Relaxed structures: Pb2SnMgTe4

In Pb2SnMgTe4, a fraction x of the Te atoms was replaced by S. Every composition used one cell of 16 atoms with 8 of these sites, and the atoms and the lattice relaxed.

Pb2SnMgTe4 (P-1), relaxed in HSE06 (VASP):
{"group": "P-1", "cell": {"a": 4.473, "b": 7.748, "c": 7.784, "alpha": 80.5, "beta": 73.31, "gamma": 90.0}, "sites": [["Mg", "1d", 0.5, 0, 0], ["Pb", "2i", 0.2513, 0.2477, 0.4972], ["Sn", "1c", 0, 0.5, 0], ["Te", "2i", 0.1121, 0.8838, 0.775], ["Te", "2i", 0.3813, 0.6405, 0.2373]]}

Pb2SnMgTe4 (P-1), relaxed in PBEsol (VASP):
{"group": "P-1", "cell": {"a": 4.439, "b": 7.659, "c": 7.717, "alpha": 80.67, "beta": 73.3, "gamma": 90.0}, "sites": [["Mg", "1d", 0.5, 0, 0], ["Pb", "2i", 0.2527, 0.2491, 0.4945], ["Sn", "1c", 0, 0.5, 0], ["Te", "2i", 0.1132, 0.8832, 0.7742], ["Te", "2i", 0.3812, 0.6395, 0.2378]]}

Pb2SnMgTe4 (P-1), relaxed in r2SCAN (VASP):
{"group": "P-1", "cell": {"a": 4.486, "b": 7.768, "c": 7.814, "alpha": 99.49, "beta": 106.67, "gamma": 90.0}, "sites": [["Mg", "1d", 0.5, 0, 0], ["Pb", "2i", 0.2515, 0.248, 0.5031], ["Sn", "1c", 0, 0.5, 0], ["Te", "2i", 0.1129, 0.8836, 0.2253], ["Te", "2i", 0.3815, 0.6404, 0.7629]]}

Pb4Sn2Mg2Te7S (P1), relaxed in PBEsol (VASP):
16
Lattice="-7.3383 2.1968 0.0069 1.339 4.3906 -7.4639 1.3406 -4.3911 -7.464" pbc="T T T"
Te 0.914 0.004 -14.004
Pb -1.206 2.123 -13.062
Sn -5.311 2.228 -11.096
Te -0.045 -2.186 -10.157
Te 0.051 2.197 -10.094
Pb -2.103 0.001 -9.308
Pb -2.072 4.403 -9.269
Te -4.25 -2.188 -8.278
S -4.262 2.185 -8.302
Mg -5.829 0.271 -7.574
Mg -5.79 4.102 -7.551
Te -0.505 -0.001 -6.58
Pb -2.661 2.258 -5.757
Te -4.757 0.008 -4.755
Te -4.778 4.389 -4.775
Sn -6.662 2.169 -3.718

Pb4Sn2Mg2Te7S (P1), relaxed in r2SCAN (VASP):
16
Lattice="-7.44 2.227 0.0625 1.4158 4.4572 -7.6342 1.4169 -4.4471 -7.6281" pbc="T T T"
Te 0.903 0.007 -14.256
Pb -1.146 2.181 -13.346
Sn 2.105 0.036 -11.495
Te 0.056 -2.205 -10.289
Te 0.145 2.228 -10.268
Pb -2.006 -0.014 -9.501
Te -4.253 -2.204 -8.393
S -4.222 2.222 -8.332
Mg -5.788 0.341 -7.719
Mg -5.748 4.114 -7.687
Te -0.448 -0.001 -6.712
Pb -2.687 2.271 -5.89
Te -4.818 4.447 -4.85
Te -4.849 0.013 -4.79
Sn -6.724 2.203 -3.753
Pb -3.401 0.037 -1.883

Pb4Sn2Mg2Te3S5 (P1), relaxed in PBEsol (VASP):
16
Lattice="-7.1178 2.1522 0.0022 1.2819 4.2583 -7.187 1.3233 -4.2136 -7.1533" pbc="T T T"
Sn 1.87 -0.034 -10.459
S 0.357 -2.131 -9.622
S 0.191 2.174 -9.638
Pb -1.863 0.123 -9.072
Pb -1.831 4.2 -8.904
S -3.689 2.106 -8.189
Te -3.874 -2.079 -7.953
Mg 0.928 2.511 -7.241
Mg 1.151 -2.371 -7.057
Te -0.326 0.03 -6.423
S -0.576 4.318 -6.417
Pb -2.799 1.99 -5.52
Pb -2.607 -1.904 -5.194
S -4.631 0.043 -4.784
Te -4.711 4.294 -4.741
Sn 0.544 0.002 -3.494

Pb4Sn2Mg2Te3S5 (P1), relaxed in r2SCAN (VASP):
16
Lattice="-7.2951 2.1947 0.1054 1.4158 4.3356 -7.4453 1.4581 -4.3028 -7.4186" pbc="T T T"
Sn 2.051 0.076 -10.653
S 0.672 -2.043 -9.802
S 0.338 1.984 -9.816
Pb -1.748 0.117 -9.287
Pb -1.722 4.274 -9.216
S -3.516 2.204 -8.474
Mg 1.015 2.482 -7.452
Mg 1.195 -2.471 -7.29
S -0.472 4.343 -6.823
Te -0.336 -0.039 -6.558
Pb -2.869 2.073 -5.759
Pb -2.69 -1.894 -5.419
S -4.612 0.058 -5.173
Te -4.804 4.326 -4.81
Sn 0.58 0.268 -3.558
Te -5.32 1.976 -0.771

Pb2SnMgTeS3 (P-1), unstable to distortion according to a learned potential, relaxed in PBEsol (VASP):
{"group": "P-1", "cell": {"a": 7.287, "b": 8.19, "c": 8.205, "alpha": 119.7, "beta": 106.04, "gamma": 90.12}, "sites": [["Mg", "1a", 0, 0, 0], ["Mg", "1b", 0, 0, 0.5], ["Pb", "2i", 0.4589, 0.239, 0.9882], ["Pb", "2i", 0.4991, 0.2783, 0.5029], ["S", "2i", 0.2028, 0.3449, 0.2216], ["S", "2i", 0.2163, 0.8851, 0.742], ["S", "2i", 0.2283, 0.3513, 0.7323], ["Sn", "1c", 0, 0.5, 0], ["Sn", "1g", 0, 0.5, 0.5], ["Te", "2i", 0.2481, 0.8888, 0.2567]]}

Pb2SnMgTeS3 (P-1), unstable to distortion according to a learned potential, relaxed in r2SCAN (VASP):
{"group": "P-1", "cell": {"a": 7.424, "b": 8.261, "c": 8.281, "alpha": 119.51, "beta": 90.36, "gamma": 105.71}, "sites": [["Mg", "1a", 0, 0, 0], ["Mg", "1c", 0, 0.5, 0], ["Pb", "2i", 0.4443, 0.4784, 0.2317], ["Pb", "2i", 0.4893, 0.0034, 0.2749], ["S", "2i", 0.1988, 0.7191, 0.3419], ["S", "2i", 0.2081, 0.2405, 0.889], ["S", "2i", 0.2229, 0.2271, 0.3444], ["Sn", "1b", 0, 0, 0.5], ["Sn", "1g", 0, 0.5, 0.5], ["Te", "2i", 0.2498, 0.7548, 0.8857]]}

Pb2SnMgS4 (P-1), relaxed in HSE06 (VASP):
{"group": "P-1", "cell": {"a": 4.048, "b": 7.064, "c": 7.095, "alpha": 100.14, "beta": 90.01, "gamma": 106.64}, "sites": [["Mg", "1d", 0.5, 0, 0], ["Pb", "2i", 0.2447, 0.4895, 0.2408], ["S", "2i", 0.1103, 0.2205, 0.8899], ["S", "2i", 0.3859, 0.7719, 0.6535], ["Sn", "1b", 0, 0, 0.5]]}

Pb2SnMgS4 (P-1), relaxed in PBEsol (VASP):
{"group": "P-1", "cell": {"a": 4.012, "b": 7.004, "c": 7.01, "alpha": 99.97, "beta": 90.01, "gamma": 106.64}, "sites": [["Mg", "1d", 0.5, 0, 0], ["Pb", "2i", 0.2485, 0.4973, 0.244], ["S", "2i", 0.1096, 0.2191, 0.8885], ["S", "2i", 0.3843, 0.7685, 0.6491], ["Sn", "1b", 0, 0, 0.5]]}
